Mg2Zn2SSe2Te (Amm2)

This crystal was derived from Cd4SSe2Te (Amm2; itself made from CdSe by substitution) by replacing 50% of the Cd by Zn in an ordered pattern, then replacing Cd by Mg.

VASP relaxed the cell in HSE06, with PBE PAW potentials (Mg, S, Zn, Se, Te_GW), a 450 eV cutoff, Gaussian smearing of 0.02 eV, 25% exact exchange screened at 0.2 1/Å, and energies, forces and stresses corrected to twice the k-points along each axis by r2SCAN's change. A copy was also relaxed with r2SCAN (VASP).

Computing times, on virtual CPUs of a shared Intel Xeon server
Method | k-points | One run
HSE06 (VASP) | 3×2×2 | 4.9 min on 1 CPU
r2SCAN (VASP) | 6×4×4 | 4.3 min on 2 CPUs
MS2 (VASP) | 6×4×4 | 5 min on 2 CPUs
v2-sregTM (VASP) | 6×4×4 | 4.4 min on 1 CPU
B1WC (VASP) | 4×2×2 | 96 s on 4 CPUs
HSE06+BSE (VASP) | 7×4×4 | 20 min on 16 CPUs
One run is the wall time to compute the 8-atom cell from scratch, at fixed geometry with those k-points, plus any analysis of its bands, orbitals and charges, which differs between methods. Semilocal runs correct the energies, forces and stresses of HSE06 (VASP) for a coarse k-mesh, and a single run's time leaves them out. The time of a method with +BSE in its name includes its semilocal bands and screening, but not the run whose gap it borrows.

Spin-orbit coupling is left out of the properties listed below, though the crystal holds Te. The formation energy's elemental references include the S8 molecule. Optical values are for the mean permittivity over polarisations, from direct transitions, broadened by 0.1 eV or more, and lack excitons, local fields and phonons. They have a k-mesh of their own (10×6×6), which can leave them a few per cent off. For HSE06 they come from its own bands, often on a coarser mesh. The onset of absorption is not the band gap. In tests on known crystals, it was typically 23% too low in PBEsol and 8% too low in r2SCAN, but 9% too high with the hybrid HSE06. The HSE06 k-mesh is coarse, which can put its gap about 0.1 eV off.

data_Mg2Zn2SSe2Te
_symmetry_space_group_name_H-M 'Amm2'
_symmetry_Int_Tables_number 38
_cell_length_a 4.153
_cell_length_b 8.305
_cell_length_c 11.754
_cell_angle_alpha 90
_cell_angle_beta 90
_cell_angle_gamma 90
loop_
_atom_site_label
_atom_site_fract_x
_atom_site_fract_y
_atom_site_fract_z
S1 0.5 0 0.8822
Se1 0 0.2477 0.1201
Zn1 0 0 0.9943
Zn2 0 0 0.5093
Mg1 0.5 0.2704 0.2479
Te1 0.5 0 0.3782

Property | Method and value
Band gap (eV) | HSE06 gives 1.94, r2SCAN gives 1.48
Formation energy (eV/atom) | HSE06 gives −1.037, r2SCAN gives −1.055
Volume per atom (Å³) | HSE06 gives 25.34, r2SCAN gives 25.10
Onset of strong absorption (10 per μm), in eV | HSE06 gives 3.99, r2SCAN gives 3.48

In HSE06 the gap is direct; the valence edge is mainly Te p. LDA in the program GPAW disagrees on the band gap, giving 0.78 eV. PBEsol in the program VASP disagrees on the band gap, giving 0.89 eV.

At 0 K, the machine-learned potential MACE-MPA-0 finds no imaginary vibration in a supercell of 16 atoms.